Relaxed structures: Ga5P3As2

In Ga5P3As2, every Ga atom was replaced by Al or In. Each began in the structure of Ga5P3As2, and the atoms and the lattice relaxed within its symmetry.

Ga5P3As2 (C2), relaxed in AM05 (VASP):
{"group": "C2", "cell": {"a": 12.358, "b": 5.529, "c": 8.738, "beta": 134.97}, "sites": [["As", "4c", 0.2, 0.95, 0.1018], ["Ga", "2a", 0, 0.2164, 0], ["Ga", "4c", 0.0929, 0.6998, 0.7907], ["Ga", "4c", 0.1975, 0.1921, 0.5929], ["P", "2b", 0, 0.9498, 0.5], ["P", "4c", 0.1021, 0.45, 0.3037]]}

Ga5P3As2 (C2), relaxed in LDA (CP2K):
{"group": "C2", "cell": {"a": 12.267, "b": 5.488, "c": 8.675, "beta": 134.97}, "sites": [["As", "4c", 0.2, 0.9501, 0.1017], ["Ga", "2a", 0, 0.2164, 0], ["Ga", "4c", 0.0929, 0.6998, 0.7908], ["Ga", "4c", 0.1975, 0.1921, 0.593], ["P", "2b", 0, 0.9498, 0.5], ["P", "4c", 0.1021, 0.4499, 0.3038]]}

Al5P3As2 (C2), relaxed in AM05 (VASP):
{"group": "C2", "cell": {"a": 12.424, "b": 5.559, "c": 8.786, "beta": 134.98}, "sites": [["Al", "2a", 0, 0.2152, 0], ["Al", "4c", 0.0933, 0.6999, 0.7912], ["Al", "4c", 0.1976, 0.1927, 0.5933], ["As", "4c", 0.2001, 0.9499, 0.1018], ["P", "2b", 0, 0.9501, 0.5], ["P", "4c", 0.1021, 0.45, 0.3036]]}

Al5P3As2 (C2), relaxed in LDA (CP2K):
{"group": "C2", "cell": {"a": 12.313, "b": 5.509, "c": 8.707, "beta": 134.97}, "sites": [["Al", "2a", 0, 0.2147, 0], ["Al", "4c", 0.0935, 0.6998, 0.7916], ["Al", "4c", 0.1977, 0.193, 0.5936], ["As", "4c", 0.2001, 0.95, 0.1017], ["P", "2b", 0, 0.9499, 0.5], ["P", "4c", 0.1021, 0.4499, 0.3036]]}

In5P3As2 (C2), relaxed in AM05 (VASP):
{"group": "C2", "cell": {"a": 13.349, "b": 5.972, "c": 9.44, "beta": 134.97}, "sites": [["As", "4c", 0.2, 0.9499, 0.1017], ["In", "2a", 0, 0.2146, 0], ["In", "4c", 0.0938, 0.6998, 0.792], ["In", "4c", 0.1977, 0.193, 0.5938], ["P", "2b", 0, 0.95, 0.5], ["P", "4c", 0.1019, 0.45, 0.3034]]}

In5P3As2 (C2), relaxed in LDA (CP2K):
{"group": "C2", "cell": {"a": 13.235, "b": 5.92, "c": 9.359, "beta": 134.97}, "sites": [["As", "4c", 0.2, 0.9499, 0.1017], ["In", "2a", 0, 0.2145, 0], ["In", "4c", 0.0939, 0.6998, 0.7922], ["In", "4c", 0.1978, 0.1931, 0.5939], ["P", "2b", 0, 0.9499, 0.5], ["P", "4c", 0.1019, 0.45, 0.3035]]}

Al5P3As2 (C2), held on the lattice of Ga5P3As2, relaxed in AM05 (VASP):
{"group": "C2", "cell": {"a": 12.358, "b": 5.529, "c": 8.738, "beta": 134.97}, "sites": [["Al", "2a", 0, 0.2153, 0], ["Al", "4c", 0.0933, 0.6999, 0.7913], ["Al", "4c", 0.1976, 0.1926, 0.5933], ["As", "4c", 0.2, 0.9499, 0.1018], ["P", "2b", 0, 0.9502, 0.5], ["P", "4c", 0.1021, 0.45, 0.3037]]}

Al5P3As2 (C2), held on the lattice of Ga5P3As2, relaxed in LDA (CP2K):
{"group": "C2", "cell": {"a": 12.267, "b": 5.488, "c": 8.675, "beta": 134.97}, "sites": [["Al", "2a", 0, 0.2147, 0], ["Al", "4c", 0.0935, 0.6998, 0.7916], ["Al", "4c", 0.1977, 0.1929, 0.5936], ["As", "4c", 0.2, 0.95, 0.1017], ["P", "2b", 0, 0.9499, 0.5], ["P", "4c", 0.1021, 0.45, 0.3036]]}
